Sc2Rh3Ga (P-3m1)

The starting structure is a calculated one from the Alexandria database (agm005716759).

Our DFT code relaxed the cell in r2SCAN, with our DFT code's soft PAW datasets, plane waves to 500 eV, Gaussian smearing of 0.1 eV. That geometry also served for the hybrid HSE06 (our DFT code). A copy was also relaxed with PBEsol (our DFT code) and the machine-learned potential PET-OMat-S.

Computing times, on virtual CPUs of a shared AMD EPYC server
Method | k-points | One run
r2SCAN (our DFT code) | 8×8×3 | 52 s on 1 CPU
r2SCAN (VASP) | 8×8×3 | not given
PBEsol (our DFT code) | 8×8×3 | 30 s on 1 CPU
TM (VASP) | 8×8×3 | not given
r2SCAN+SOC (our DFT code) | 8×8×3 | 78 s on 2 CPUs
rMS-RPBEl (VASP) | 8×8×3 | not given
HSE06 (our DFT code) | 8×8×3 | 56 s on 8 CPUs
PET-OMat-S | n/a | under 1 s on 1 CPU
PBEsol+DMFT (w2dynamics) | 8×8×4 | not given
One run is the wall time to compute the 12-atom cell from scratch, at fixed geometry with those k-points, plus any analysis of its bands, orbitals and charges, which differs between methods. DMFT's k-points and times are for primitive cells, which can have fewer atoms, and one run covers its bands and all the iterations of its loop.

HSE06 tends to make a metal's bands too wide and its moments too large, so a GGA is often nearer to measurement. The density of states is a broadened average over interpolated bands, and can be 20% or more from the value at the Fermi level itself.

The crystal is trigonal (P-3m1). Its primitive cell in POSCAR format:
Sc2Rh3Ga
1.0
4.4304 0 0
-2.2152 3.8368 0
0 0 10.8478
Sc Ga Rh
4 2 6
Direct
0 0 0
0 0 0.5
0.3333 0.6667 0.178
0.6667 0.3333 0.822
0.3333 0.6667 0.6647
0.6667 0.3333 0.3353
0 0 0.2543
0 0 0.7457
0.3333 0.6667 0.4203
0.6667 0.3333 0.5797
0.3333 0.6667 0.9131
0.6667 0.3333 0.0869

At 0 K, PBEsol finds no imaginary vibration at the zone centre.

Property | Method and value
Formation energy (eV/atom) | r2SCAN gives −1.049, PBEsol gives −0.976, PET-OMat-S gives −0.955
Volume per atom (Å³) | r2SCAN gives 15.37, PBEsol gives 15.08, PET-OMat-S gives 15.76
Bulk modulus (GPa) | PBEsol gives 172, PET-OMat-S gives 147
Density of states within 0.4 eV of E_F (states/eV per atom) | r2SCAN gives 0.27, HSE06 gives 0.17, PBEsol gives 0.29
Shear modulus (GPa) | PBEsol gives 75, PET-OMat-S gives 66
Debye temperature from elasticity (K) | PBEsol gives 397, PET-OMat-S gives 375
Highest phonon at Γ (cm⁻¹) | PBEsol gives 278, PET-OMat-S gives 268

It has no band gap in r2SCAN, and the states at the Fermi level are mainly Sc d and Rh d. It has none in HSE06 either. Dynamical mean-field theory (PBEsol+DMFT in w2dynamics; U = 4.5 eV and J = 0.67 eV on Rh d) describes the paramagnet at 600 K. Such results depend on U and J. The paramagnet is a Fermi liquid. It has a mass enhancement of 1.0 and no large unscreened d moment.